Relaxed structures from a DFT study of Mg on Ga's site in ZnInGaO4 (R3m)

They can include metastable forms and reference structures, such as a clean host or a free molecule. Learned potentials proposed many of the starting structures, and made any amorphous part.

A periodic cell (Ga8In9MgO36Zn9, charge -1), relaxed in r2SCAN:
63
Lattice="-4.966 -8.6013 0 4.966 -8.6013 0 -1.6553 -4.7785 8.5883" pbc="T T T"
Zn 1.655 -14.325 0.019
Zn 0.011 -11.48 0.02
Zn 3.301 -11.475 0.025
Zn -1.657 -8.61 0.001
O -0.01 -15.302 0.544
O -1.668 -12.431 0.547
O 1.655 -12.426 0.468
O 0.001 -9.549 0.547
O 3.31 -9.541 0.545
O -1.643 -6.701 0.54
O 0.017 -3.835 0.536
O -3.312 -9.565 0.559
O 1.656 -6.698 0.556
O 0.004 -17.206 2.506
Ga 0.015 -15.297 2.528
O 1.657 -14.404 2.501
O -1.649 -14.336 2.505
Ga -1.648 -12.413 2.525
Mg 1.659 -12.426 2.518
O -3.309 -11.467 2.515
O -0.052 -11.44 2.509
O 3.371 -11.437 2.487
Ga -3.314 -9.559 2.535
Ga -0.008 -9.571 2.525
Ga 3.322 -9.568 2.529
O -1.659 -8.607 2.503
O 1.657 -8.609 2.519
Ga -1.668 -6.695 2.522
Ga 1.657 -6.693 2.522
O -0.001 -5.736 2.501
Ga -0.003 -3.813 2.52
O -1.647 -18.147 4.492
O -3.312 -15.29 4.473
O -0.014 -15.306 4.493
O -4.956 -12.434 4.48
O -1.67 -12.436 4.487
O 1.662 -12.426 4.539
O -3.314 -9.555 4.491
O -0.005 -9.54 4.487
O -1.639 -6.701 4.482
In 1.656 -14.325 5.53
In 0.011 -11.474 5.524
In 3.302 -11.475 5.539
In 1.656 -8.601 5.546
In 0.001 -5.732 5.546
In -0.004 -17.202 5.594
In -1.661 -14.337 5.556
In -3.316 -11.474 5.554
In -1.657 -8.599 5.561
O -1.678 -16.236 6.621
O -3.317 -13.385 6.619
O -0.016 -13.382 6.615
O -4.973 -10.53 6.614
O -1.651 -10.52 6.605
O 1.648 -10.496 6.62
O -3.301 -7.629 6.615
O 0.003 -7.638 6.61
O -1.641 -4.79 6.618
Zn 0 -13.388 8.578
Zn -1.652 -10.521 8.578
Zn 1.658 -10.515 8.585
Zn 0.003 -7.648 8.578
Zn -1.654 -4.782 8.581

A periodic cell (Ga8In9MgO36Zn9, charge +1), relaxed in r2SCAN:
63
Lattice="-4.966 -8.6013 0 4.966 -8.6013 0 -1.6553 -4.7785 8.5883" pbc="T T T"
Zn -0.232 -11.344 0.016
Zn 1.664 -8.607 0.015
Zn 3.261 -5.748 0.005
Zn -3.302 -5.976 0.052
O -0.065 -15.315 0.528
O -1.724 -12.456 0.532
O -0.019 -9.503 0.538
O -1.591 -6.722 0.546
O -3.273 -9.567 0.559
O 3.361 -9.506 0.556
O 1.622 -6.699 0.556
O 0.092 -3.824 0.56
O 2.424 -11.981 1.146
O 1.617 -14.414 2.335
O -0.08 -11.475 2.324
O 3.217 -11.537 2.388
O 0.003 -17.218 2.509
Ga -0.026 -15.317 2.527
O -1.671 -14.347 2.493
Ga -1.686 -12.434 2.527
Ga -3.306 -9.567 2.525
Ga -0.02 -9.588 2.516
Ga 3.298 -9.52 2.503
O 1.641 -8.618 2.486
Ga -1.675 -6.7 2.517
Ga 1.643 -6.705 2.515
O -0.006 -5.745 2.547
Ga 0.039 -3.86 2.503
O -3.317 -11.469 2.55
O -1.659 -8.61 2.564
Mg 1.48 -12.527 2.766
O -1.655 -18.233 4.443
O -5.046 -12.363 4.443
O -3.296 -15.322 4.471
O -0.013 -15.301 4.477
O -1.644 -12.431 4.476
O -3.347 -9.568 4.476
O 0.015 -9.62 4.455
O -1.706 -6.661 4.451
O 1.628 -12.429 4.646
In -1.652 -8.614 5.436
In -0.019 -17.221 5.527
In -1.665 -14.342 5.542
In -3.328 -11.463 5.514
In 1.643 -8.624 5.525
In -0.022 -5.734 5.47
In 1.635 -14.331 5.585
In -0.025 -11.483 5.627
In 3.279 -11.479 5.655
O -0.028 -7.644 6.546
O -3.354 -13.375 6.557
O -1.687 -10.489 6.59
O 1.632 -10.476 6.64
O -3.307 -7.665 6.551
O -1.625 -4.818 6.634
O -1.649 -16.282 6.666
O -0.045 -13.42 6.651
O -4.978 -10.486 6.702
Zn -2.98 -7.478 8.385
Zn -3.311 -13.374 8.518
Zn -1.645 -10.499 8.544
Zn 0.022 -7.624 8.499
Zn -6.568 -13.382 8.584

A periodic cell (Ga8In9MgO36Zn9, atomic moments summing to 0.9 μB), relaxed in r2SCAN:
63
Lattice="-4.966 -8.6013 0 4.966 -8.6013 0 -1.6553 -4.7785 8.5883" pbc="T T T"
Zn 1.654 -14.335 0.027
Zn -0.003 -11.462 0.032
Zn 3.308 -11.46 0.032
O 1.658 -12.426 0.449
O -0.005 -15.3 0.536
O -1.663 -12.434 0.535
O -3.298 -9.566 0.549
O 0.008 -9.542 0.533
O 3.317 -9.542 0.536
O -1.638 -6.697 0.529
O 0.016 -3.836 0.528
O 1.661 -6.693 0.551
O 3.366 -11.434 2.446
O 0.009 -17.206 2.484
Ga 0.013 -15.299 2.545
O 1.656 -14.401 2.462
O -1.644 -14.335 2.49
Ga -1.646 -12.413 2.534
Mg 1.659 -12.426 2.539
O -3.304 -11.466 2.495
O -0.045 -11.44 2.452
Ga -3.306 -9.557 2.54
Ga -0.003 -9.568 2.533
Ga 3.324 -9.559 2.543
O -1.651 -8.607 2.49
O 1.661 -8.608 2.495
Ga -1.662 -6.697 2.526
Ga 1.661 -6.691 2.531
O 0.003 -5.736 2.494
Ga 0.004 -3.814 2.523
O -1.642 -18.152 4.494
O -3.3 -15.294 4.477
O -0.002 -15.308 4.497
O -4.96 -12.426 4.475
O -1.657 -12.431 4.483
O 1.669 -12.427 4.542
O -3.311 -9.553 4.489
O 0.005 -9.551 4.484
O -1.647 -6.698 4.478
In 1.662 -14.325 5.548
In 0.018 -11.478 5.537
In 0.002 -5.736 5.537
In 0.004 -17.204 5.597
In -1.649 -14.336 5.556
In -3.311 -11.471 5.55
In 3.306 -11.478 5.556
In -1.651 -8.598 5.556
In 1.66 -8.603 5.553
O -1.665 -16.24 6.639
O -3.312 -13.384 6.61
O -0.01 -13.384 6.624
O -4.966 -10.528 6.627
O -1.647 -10.517 6.603
O 1.655 -10.496 6.628
O -3.299 -7.633 6.632
O 0.006 -7.641 6.611
O -1.631 -4.793 6.627
Zn -6.608 -13.384 8.585
Zn -3.309 -13.381 8.573
Zn 0.005 -13.375 8.579
Zn -1.647 -10.519 8.57
Zn 1.656 -10.516 8.586
Zn 0.003 -7.647 8.572

A periodic cell (Ga8In9MgO36Zn9, charge +1), relaxed in r2SCAN:
63
Lattice="-4.966 -8.6013 0 4.966 -8.6013 0 -1.6553 -4.7785 8.5883" pbc="T T T"
Zn -4.957 -8.611 0.013
Zn -3.308 -5.965 0.052
Zn -1.467 -2.757 0.056
O -0.063 -15.306 0.526
O -1.743 -12.395 0.533
O -3.292 -9.568 0.537
O -0.063 -9.49 0.529
O 3.286 -9.495 0.525
O -1.581 -6.72 0.519
O 1.66 -6.693 0.536
O 0.061 -3.87 0.52
O 0.908 -11.995 1.091
O 1.699 -14.407 2.308
O 0.131 -11.539 2.337
O 3.392 -11.47 2.304
O 0.016 -17.213 2.469
Ga 0.035 -15.302 2.509
O -1.633 -14.347 2.502
Ga -1.685 -12.453 2.461
O -3.304 -11.461 2.537
Ga -3.301 -9.56 2.516
Ga 3.337 -9.581 2.511
Ga 0.015 -9.517 2.459
O -1.653 -8.611 2.529
O 1.679 -8.612 2.51
Ga -1.635 -6.716 2.518
Ga 1.663 -6.692 2.481
O 0.004 -5.736 2.524
Ga 0.032 -3.827 2.518
Mg 1.832 -12.528 2.764
O -3.301 -15.294 4.42
O -1.565 -12.376 4.385
O 0.002 -9.659 4.385
O -1.616 -18.222 4.454
O 0.072 -15.296 4.453
O -4.983 -12.391 4.478
O -3.322 -9.547 4.481
O -1.689 -6.694 4.478
O 1.701 -12.45 4.649
In -1.632 -14.321 5.412
In 1.654 -8.628 5.409
In 0.009 -17.208 5.537
In -3.293 -11.461 5.498
In -1.651 -8.619 5.504
In 0.007 -5.738 5.482
In 1.67 -14.352 5.649
In 0.037 -11.487 5.605
In 3.331 -11.472 5.653
O -1.675 -16.236 6.495
O -3.282 -13.378 6.523
O 0.016 -7.67 6.525
O -0.052 -13.415 6.608
O -1.643 -10.519 6.566
O 1.66 -10.447 6.613
O -1.591 -4.815 6.65
O -4.944 -10.476 6.704
O -3.332 -7.681 6.705
Zn -1.975 -16.057 8.337
Zn -3.351 -13.357 8.483
Zn -1.63 -10.528 8.525
Zn -0.041 -7.622 8.485
Zn -0.033 -13.376 8.557
Zn 1.638 -10.482 8.566

A periodic cell (Ga24In25MgO100Zn25, charge -1), relaxed in r2SCAN:
175
Lattice="-8.2766 -4.7785 8.5883 0 9.557 8.5883 -8.2766 4.7785 -8.5883" pbc="T T T"
Ga -9.929 3.823 -6.057
Ga -6.621 3.824 -6.057
O -8.275 4.778 -6.085
Ga -8.275 6.689 -6.057
O -9.927 3.826 -4.107
O -6.625 3.827 -4.107
O -8.275 6.686 -4.107
In -13.241 1.912 -3.041
In -9.93 1.912 -3.033
In -6.623 1.912 -3.034
In -3.31 1.912 -3.041
In -11.586 4.781 -3.034
In -8.275 4.779 -2.996
In -4.966 4.782 -3.032
In -9.932 7.645 -3.034
In -6.619 7.645 -3.033
In -8.275 10.513 -3.041
O -11.593 2.865 -1.982
O -8.276 2.851 -1.977
O -4.959 2.864 -1.982
O -9.946 5.744 -1.978
O -6.606 5.744 -1.975
O -8.277 8.609 -1.983
Zn -11.585 2.868 -0.009
Zn -8.274 2.879 0.02
Zn -4.965 2.868 -0.009
Zn -9.92 5.728 0.018
Zn -6.629 5.73 0.024
Zn -8.276 8.601 -0.011
O -9.947 1.898 0.539
O -6.603 1.897 0.54
O -11.606 4.773 0.54
O -8.276 4.779 0.464
O -4.943 4.771 0.54
O -9.935 7.667 0.54
O -6.618 7.67 0.539
O -13.248 1.909 0.553
O -3.303 1.908 0.554
O -8.276 10.52 0.554
Ga -11.587 -0.956 2.525
Ga -8.276 -0.954 2.524
Ga -4.964 -0.957 2.525
O -13.241 0 2.506
O -9.934 -0.01 2.507
O -6.616 -0.011 2.507
O -3.308 -0.001 2.507
Ga -13.234 1.915 2.526
Ga -9.917 1.909 2.52
Ga -6.632 1.908 2.521
Ga -3.315 1.915 2.527
O -8.274 2.795 2.499
O -14.896 2.867 2.506
O -11.582 2.869 2.503
O -4.967 2.869 2.504
O -1.653 2.866 2.507
Ga -14.898 4.778 2.525
Ga -11.582 4.791 2.52
Mg -8.275 4.779 2.507
Ga -4.968 4.791 2.521
Ga -1.652 4.778 2.525
O -13.252 5.736 2.507
O -3.297 5.736 2.508
O -9.992 5.77 2.501
O -6.557 5.77 2.491
Ga -13.239 7.644 2.524
Ga -9.939 7.636 2.52
Ga -6.611 7.636 2.52
Ga -3.311 7.645 2.524
O -11.593 8.61 2.507
O -8.275 8.597 2.507
O -4.957 8.61 2.506
Ga -11.586 10.514 2.525
Ga -8.275 10.505 2.526
Ga -4.964 10.514 2.525
O -9.93 11.468 2.506
O -6.62 11.469 2.506
O -11.589 -0.957 4.477
O -8.276 -0.957 4.476
O -4.963 -0.958 4.477
O -13.243 1.912 4.475
O -9.945 1.903 4.482
O -6.605 1.902 4.483
O -3.309 1.911 4.475
O -14.9 4.778 4.476
O -11.603 4.771 4.482
O -8.273 4.779 4.527
O -4.95 4.772 4.483
O -1.652 4.779 4.476
O -13.244 7.648 4.476
O -3.308 7.647 4.476
O -9.933 7.664 4.482
O -6.619 7.661 4.482
O -11.588 10.516 4.476
O -8.276 10.515 4.475
O -4.965 10.516 4.476
In -8.276 -2.864 5.548
In -9.931 0.004 5.547
In -6.62 0.004 5.548
In -8.275 2.88 5.526
In -13.24 5.733 5.547
In -9.921 5.729 5.524
In -6.631 5.728 5.53
In -3.312 5.733 5.548
In -14.895 8.601 5.548
In -11.584 8.601 5.548
In -8.276 8.603 5.548
In -4.969 8.6 5.547
In -1.656 8.601 5.548
In -11.588 2.867 5.55
In -4.964 2.867 5.55
O -9.929 -1.912 6.609
O -6.622 -1.913 6.609
O -11.585 0.953 6.611
O -8.276 0.96 6.604
O -4.966 0.952 6.611
O -13.245 3.827 6.611
O -9.946 3.815 6.616
O -6.605 3.814 6.619
O -3.306 3.827 6.611
O -14.898 6.693 6.609
O -11.584 6.689 6.603
O -8.276 6.709 6.617
O -4.967 6.689 6.605
O -1.653 6.693 6.609
O -13.245 9.557 6.609
O -9.936 9.559 6.61
O -6.617 9.558 6.61
O -3.308 9.557 6.609
Zn -9.931 -1.91 8.578
Zn -6.62 -1.91 8.578
Zn -11.583 0.957 8.578
Zn -8.275 0.961 8.569
Zn -4.967 0.957 8.577
Zn -13.24 3.825 8.578
Zn -9.931 3.824 8.572
Zn -6.621 3.823 8.574
Zn -3.312 3.824 8.578
Zn -14.897 6.69 8.578
Zn -11.582 6.688 8.569
Zn -8.277 6.69 8.573
Zn -4.969 6.688 8.571
Zn -1.655 6.69 8.578
Zn -13.241 9.557 8.578
Zn -9.931 9.556 8.577
Zn -6.62 9.555 8.577
Zn -3.31 9.557 8.578
O -8.276 -2.867 9.145
O -9.923 0 9.142
O -6.627 0 9.142
O -11.583 2.87 9.144
O -8.276 2.869 9.147
O -4.969 2.869 9.145
O -13.239 5.742 9.141
O -9.931 5.734 9.147
O -6.622 5.734 9.146
O -3.313 5.741 9.142
O -14.898 8.602 9.144
O -11.591 8.596 9.141
O -8.276 8.598 9.145
O -4.961 8.596 9.142
O -1.654 8.602 9.145
O -8.274 0.957 11.098
Ga -8.275 2.868 11.112
O -9.929 3.823 11.099
O -6.62 3.823 11.098
Ga -9.931 5.734 11.112
Ga -6.62 5.734 11.112
O -11.584 6.689 11.097
O -8.275 6.689 11.098
O -4.966 6.688 11.097
O -8.276 2.869 13.064
O -9.93 5.734 13.064
O -6.622 5.734 13.064
O -8.276 4.779 15.197
Zn -8.276 4.779 17.167

A periodic cell (Ga24In25MgO100Zn25, charge +1), relaxed in r2SCAN:
175
Lattice="-8.2766 -4.7785 8.5883 0 9.557 8.5883 -8.2766 4.7785 -8.5883" pbc="T T T"
Ga -9.922 3.819 -6.054
Ga -6.623 3.824 -6.055
O -8.272 4.775 -6.063
Ga -8.268 6.683 -6.054
O -9.906 3.81 -4.09
O -6.632 3.829 -4.079
O -8.253 6.673 -4.09
In -3.303 1.906 -3.053
In -11.6 4.765 -3.091
In -9.927 7.663 -3.091
In -13.25 1.904 -3.034
In -9.936 1.907 -3.023
In -6.616 1.911 -3.025
In -8.27 4.774 -3.013
In -4.964 4.774 -3.025
In -6.62 7.651 -3.022
In -8.274 10.523 -3.034
O -11.59 2.872 -1.987
O -4.955 2.86 -1.989
O -9.954 5.746 -2.025
O -8.284 8.601 -1.987
O -8.279 2.876 -1.893
O -6.632 5.731 -1.893
Zn -10.297 5.944 -0.184
Zn -8.277 2.51 0.019
Zn -4.91 2.834 -0.03
Zn -11.629 2.859 -0.03
Zn -6.316 5.911 0.019
Zn -8.292 8.641 -0.03
O -6.533 1.844 0.521
O -10.015 1.852 0.53
O -4.866 4.734 0.521
O -6.612 7.745 0.53
O -13.262 1.898 0.559
O -3.271 1.889 0.567
O -11.706 4.778 0.551
O -9.992 7.747 0.551
O -8.275 10.536 0.558
O -9.076 5.24 1.159
O -8.24 2.78 2.311
O -6.529 5.745 2.311
O -9.861 5.692 2.39
Ga -11.592 -0.96 2.532
Ga -8.278 -0.953 2.529
Ga -4.956 -0.966 2.53
O -13.249 -0.008 2.528
O -9.938 -0.009 2.522
O -6.609 -0.026 2.517
Ga -13.254 1.895 2.528
Ga -9.917 1.9 2.52
Ga -6.597 1.871 2.522
Ga -3.299 1.905 2.524
O -11.593 2.843 2.507
O -14.896 2.864 2.52
O -4.957 2.861 2.497
Ga -11.648 4.737 2.488
Ga -14.912 4.772 2.537
Ga -4.92 4.776 2.523
Ga -1.642 4.775 2.53
O -13.267 5.736 2.541
O -3.283 5.735 2.517
Ga -13.247 7.648 2.533
Ga -6.605 7.638 2.519
Ga -3.314 7.645 2.529
Ga -9.928 7.719 2.488
O -11.601 8.621 2.541
O -8.259 8.617 2.506
O -4.962 8.61 2.522
Ga -11.589 10.527 2.537
Ga -8.268 10.53 2.528
Ga -4.965 10.518 2.531
O -9.928 11.468 2.52
O -6.618 11.477 2.528
O -3.3 -0.011 2.552
O -1.641 2.863 2.552
Mg -8.101 4.677 2.744
O -11.525 4.811 4.418
O -9.929 7.574 4.418
O -11.591 -0.953 4.481
O -8.274 -0.959 4.475
O -4.976 -0.97 4.478
O -13.255 1.906 4.493
O -9.894 1.941 4.464
O -6.64 1.925 4.473
O -3.319 1.915 4.471
O -14.902 4.775 4.486
O -4.987 4.787 4.473
O -1.648 4.793 4.478
O -6.628 7.598 4.463
O -3.306 7.644 4.475
O -13.255 7.652 4.475
O -11.586 10.517 4.486
O -8.278 10.525 4.492
O -4.971 10.514 4.48
O -8.25 4.763 4.634
In -9.927 0.001 5.525
In -6.625 -0.002 5.539
In -11.576 2.871 5.513
In -4.97 2.869 5.537
In -13.232 5.739 5.512
In -3.311 5.737 5.54
In -11.586 8.589 5.512
In -8.274 8.588 5.512
In -4.965 8.595 5.525
In -8.278 -2.868 5.556
In -8.269 2.862 5.642
In -9.912 5.722 5.626
In -6.614 5.73 5.641
In -14.903 8.604 5.564
In -1.656 8.602 5.556
O -9.933 -1.908 6.603
O -6.623 -1.911 6.613
O -8.278 0.939 6.623
O -11.574 0.965 6.589
O -4.964 0.955 6.597
O -13.217 3.838 6.582
O -9.972 3.802 6.649
O -3.309 3.821 6.597
O -14.887 6.686 6.604
O -11.587 6.689 6.597
O -8.279 6.734 6.648
O -4.953 6.699 6.623
O -1.657 6.691 6.613
O -13.234 9.549 6.604
O -9.932 9.526 6.581
O -6.623 9.539 6.589
O -3.315 9.555 6.603
O -6.581 3.799 6.669
Zn -9.912 -1.926 8.563
Zn -6.631 -1.921 8.578
Zn -11.511 0.958 8.551
Zn -8.288 0.952 8.59
Zn -5.07 0.972 8.552
Zn -9.946 3.823 8.616
Zn -6.627 3.826 8.63
Zn -13.206 3.886 8.552
Zn -3.377 3.904 8.552
Zn -14.898 6.701 8.569
Zn -11.592 6.692 8.569
Zn -8.284 6.702 8.616
Zn -4.968 6.702 8.59
Zn -1.652 6.703 8.578
Zn -9.969 9.492 8.552
Zn -6.585 9.487 8.551
Zn -3.288 9.547 8.563
Zn -13.252 9.552 8.569
O -11.611 2.855 9.147
O -8.287 2.858 9.148
O -9.945 5.741 9.145
O -6.619 5.747 9.148
O -13.243 5.76 9.15
O -14.9 8.602 9.148
O -8.278 8.628 9.147
O -8.276 -2.875 9.156
O -9.915 -0.027 9.153
O -6.652 -0.015 9.157
O -4.956 2.861 9.159
O -3.313 5.768 9.157
O -11.61 8.588 9.15
O -4.934 8.6 9.153
O -1.648 8.604 9.156
O -8.276 0.96 11.105
Ga -8.281 2.868 11.121
O -9.937 3.823 11.079
O -6.625 3.825 11.077
Ga -9.935 5.736 11.118
Ga -6.624 5.737 11.121
O -11.587 6.689 11.114
O -8.28 6.693 11.079
O -4.969 6.686 11.105
O -8.277 2.876 13.066
O -9.922 5.728 13.063
O -6.629 5.73 13.066
O -8.279 4.78 15.206
Zn -8.274 4.777 17.171

A periodic cell (Ga8In9MgO36Zn9, charge +1), relaxed in HSE06:
63
Lattice="-4.966 -8.6013 0 4.966 -8.6013 0 -1.6553 -4.7785 8.5883" pbc="T T T"
Zn -3.313 -6.005 0.014
Zn -1.421 -2.729 0.016
O -0.056 -15.305 0.531
O -1.739 -12.409 0.539
O -3.294 -9.568 0.536
O -0.057 -9.493 0.539
O 3.295 -9.5 0.531
O -1.592 -6.716 0.515
O 1.653 -6.69 0.541
O 0.054 -3.866 0.515
O 0.877 -11.975 1.158
O 1.698 -14.425 2.335
O 0.11 -11.532 2.342
O 3.411 -11.459 2.333
O 0.018 -17.211 2.479
Ga 0.034 -15.303 2.518
O -1.636 -14.354 2.496
Ga -1.69 -12.465 2.468
O -3.302 -11.463 2.528
Ga -3.302 -9.561 2.513
Ga 3.339 -9.578 2.517
Ga 0.018 -9.507 2.468
O -1.655 -8.61 2.528
O 1.681 -8.608 2.495
Ga -1.639 -6.717 2.523
Ga 1.663 -6.694 2.487
O 0 -5.734 2.519
Ga 0.034 -3.824 2.522
Mg 1.845 -12.532 2.765
O -3.303 -15.295 4.431
O -1.576 -12.387 4.39
O 0.007 -9.644 4.389
O -1.626 -18.203 4.463
O 0.054 -15.293 4.464
O -4.975 -12.399 4.485
O -3.322 -9.55 4.483
O -1.681 -6.695 4.486
O 1.7 -12.449 4.647
In -1.637 -14.32 5.432
In 1.652 -8.624 5.431
In 0.007 -17.206 5.533
In -3.292 -11.465 5.495
In -1.648 -8.618 5.495
In 0.007 -5.737 5.491
In 1.667 -14.352 5.635
In 0.03 -11.485 5.586
In 3.331 -11.469 5.636
O -1.673 -16.236 6.503
O -3.284 -13.376 6.522
O -1.644 -10.518 6.548
O 0.012 -7.669 6.522
O -0.046 -13.406 6.597
O 1.656 -10.457 6.597
O -1.598 -4.81 6.632
O -4.949 -10.48 6.674
O -3.33 -7.675 6.674
Zn -1.961 -16.072 8.357
Zn -3.337 -13.363 8.49
Zn -1.633 -10.527 8.515
Zn -0.028 -7.632 8.49
Zn -6.612 -13.384 8.587
Zn -0.027 -13.371 8.553
Zn 1.634 -10.495 8.553

A periodic cell (Ga8In9MgO36Zn9, charge -1), relaxed in HSE06:
63
Lattice="-4.966 -8.6013 0 4.966 -8.6013 0 -1.6553 -4.7785 8.5883" pbc="T T T"
Zn 1.651 -14.326 0.013
Zn 0.008 -11.477 0.018
Zn 3.298 -11.472 0.018
O -0.014 -15.301 0.548
O 1.653 -12.427 0.462
O 3.308 -9.541 0.548
O -1.643 -6.698 0.542
O 0.014 -3.834 0.54
O -1.67 -12.431 0.551
O -3.311 -9.562 0.563
O -0.001 -9.545 0.55
O 1.655 -6.694 0.564
O 0.006 -17.208 2.512
Ga 0.016 -15.301 2.531
O 1.657 -14.417 2.505
O -1.648 -14.337 2.514
Ga -1.651 -12.414 2.528
Mg 1.658 -12.427 2.517
O -3.309 -11.467 2.519
O -0.064 -11.434 2.512
O 3.382 -11.431 2.497
Ga -3.311 -9.559 2.536
Ga -0.008 -9.57 2.528
Ga 3.325 -9.568 2.531
O -1.657 -8.606 2.512
O 1.659 -8.61 2.522
Ga -1.667 -6.696 2.524
Ga 1.658 -6.693 2.528
O -0.001 -5.735 2.509
Ga -0.001 -3.812 2.523
O -1.65 -18.147 4.496
O -3.311 -15.292 4.478
O -0.011 -15.305 4.497
O -4.955 -12.437 4.486
O -1.668 -12.437 4.492
O 1.661 -12.428 4.546
O -3.313 -9.557 4.49
O 0 -9.544 4.492
O -1.639 -6.699 4.486
In 1.657 -14.328 5.533
In 0.01 -11.476 5.527
In 3.303 -11.476 5.538
In 1.657 -8.602 5.55
In 0 -5.735 5.546
In -0.003 -17.203 5.586
In -1.657 -14.339 5.554
In -3.314 -11.473 5.55
In -1.655 -8.6 5.554
O -1.674 -16.238 6.609
O -3.316 -13.385 6.606
O -0.017 -13.384 6.608
O -4.971 -10.53 6.599
O -1.652 -10.517 6.595
O 1.649 -10.497 6.61
O -3.3 -7.633 6.6
O 0.002 -7.64 6.604
O -1.64 -4.79 6.61
Zn -3.313 -13.383 8.582
Zn -0.002 -13.383 8.576
Zn -1.654 -10.517 8.575
Zn 1.654 -10.513 8.581
Zn 0 -7.646 8.577
Zn -1.657 -4.781 8.578

A periodic cell (Ga8In9MgO36Zn9, net moment 1 μB), relaxed in HSE06:
63
Lattice="-4.966 -8.6013 0 4.966 -8.6013 0 -1.6553 -4.7785 8.5883" pbc="T T T"
Zn -0.029 -11.462 0.015
Zn -1.629 -2.866 0.021
Zn 1.649 -14.342 0.135
O 1.656 -12.418 0.444
O -0.033 -15.32 0.538
O -1.678 -12.436 0.539
O 3.304 -9.549 0.544
O -1.617 -6.717 0.542
O 0.02 -3.84 0.548
O -3.306 -9.566 0.569
O -0.005 -9.546 0.554
O 1.648 -6.697 0.573
O 1.648 -14.398 2.304
O 0 -17.213 2.51
Ga -0.031 -15.321 2.528
O -1.655 -14.336 2.512
Ga -1.658 -12.411 2.525
Mg 1.658 -12.39 2.544
O -3.31 -11.468 2.528
O -0.061 -11.44 2.479
O 3.377 -11.435 2.482
Ga -3.316 -9.568 2.542
Ga -0.006 -9.572 2.528
Ga 3.323 -9.574 2.541
O -1.663 -8.613 2.542
O 1.666 -8.617 2.528
Ga -1.627 -6.714 2.515
Ga 1.656 -6.697 2.528
O 0.004 -5.723 2.544
Ga 0.003 -3.802 2.534
O -1.626 -18.162 4.521
O -3.308 -15.295 4.475
O 0.032 -15.281 4.463
O 1.662 -12.455 4.541
O -4.962 -12.392 4.515
O -1.662 -12.433 4.484
O -3.343 -9.568 4.511
O 0.002 -9.55 4.483
O -1.693 -6.669 4.45
In -1.654 -14.332 5.542
In 0.005 -11.477 5.526
In -1.661 -8.599 5.535
In -0.004 -5.73 5.526
In 0.002 -17.189 5.607
In 1.652 -14.322 5.603
In -3.301 -11.472 5.585
In 3.291 -11.477 5.576
In 1.653 -8.6 5.551
O -1.664 -16.228 6.602
O -3.318 -13.387 6.595
O -0.026 -13.381 6.613
O -1.648 -10.509 6.591
O 1.643 -10.502 6.606
O -3.297 -7.638 6.61
O -0.015 -7.631 6.58
O -1.631 -4.79 6.616
O -4.973 -10.51 6.731
Zn -3.316 -13.404 8.562
Zn -0.008 -13.383 8.585
Zn -1.638 -10.509 8.558
Zn 1.63 -10.512 8.573
Zn -0.006 -7.644 8.559
Zn -1.653 -4.808 8.582

A periodic cell (Ga8In9MgO36Zn9, net moment 1 μB), relaxed in HSE06:
63
Lattice="-4.966 -8.6013 0 4.966 -8.6013 0 -1.6553 -4.7785 8.5883" pbc="T T T"
Zn -4.952 -8.614 0.015
Zn 1.648 -8.595 0.012
Zn -3.308 -5.868 0.003
Zn 3.299 -5.73 0.014
O 1.651 -12.42 0.202
O -0.023 -15.31 0.548
O -1.679 -12.423 0.548
O 3.311 -9.535 0.549
O -1.625 -6.716 0.547
O 0.034 -3.832 0.544
O -3.292 -9.567 0.565
O -0.011 -9.537 0.551
O 1.649 -6.688 0.57
O 1.662 -14.349 2.404
O 0.007 -11.47 2.415
O 3.332 -11.466 2.422
O 0.011 -17.209 2.513
Ga 0.023 -15.29 2.53
O -1.641 -14.332 2.507
Ga -1.633 -12.411 2.527
O -3.301 -11.473 2.536
Ga -3.298 -9.564 2.531
Ga 0.002 -9.58 2.527
Ga 3.322 -9.58 2.532
O -1.646 -8.605 2.539
O 1.662 -8.614 2.514
Ga -1.664 -6.689 2.526
Ga 1.658 -6.689 2.528
O -0.002 -5.727 2.521
Ga -0.003 -3.81 2.528
Mg 1.668 -12.427 2.77
O -1.647 -18.181 4.486
O -3.302 -15.294 4.469
O 0.027 -15.285 4.482
O -4.98 -12.408 4.49
O -1.622 -12.419 4.481
O -3.311 -9.555 4.489
O 0.013 -9.587 4.482
O -1.675 -6.678 4.483
O 1.665 -12.428 4.666
In -0.004 -17.202 5.529
In -1.649 -14.335 5.526
In -3.304 -11.473 5.522
In -1.645 -8.603 5.516
In 1.661 -8.605 5.525
In 0.004 -5.731 5.523
In 1.658 -14.336 5.618
In 0.004 -11.468 5.616
In 3.318 -11.464 5.619
O -1.655 -16.242 6.592
O -3.309 -13.376 6.578
O -0.034 -13.398 6.636
O -4.951 -10.502 6.619
O -1.665 -10.505 6.598
O 1.657 -10.472 6.636
O -3.306 -7.657 6.61
O -0.002 -7.642 6.573
O -1.612 -4.8 6.639
Zn 0.003 -7.642 8.546
Zn -1.775 -16.179 8.554
Zn -3.311 -13.386 8.55
Zn -1.649 -10.514 8.574
Zn -3.202 -7.588 8.582
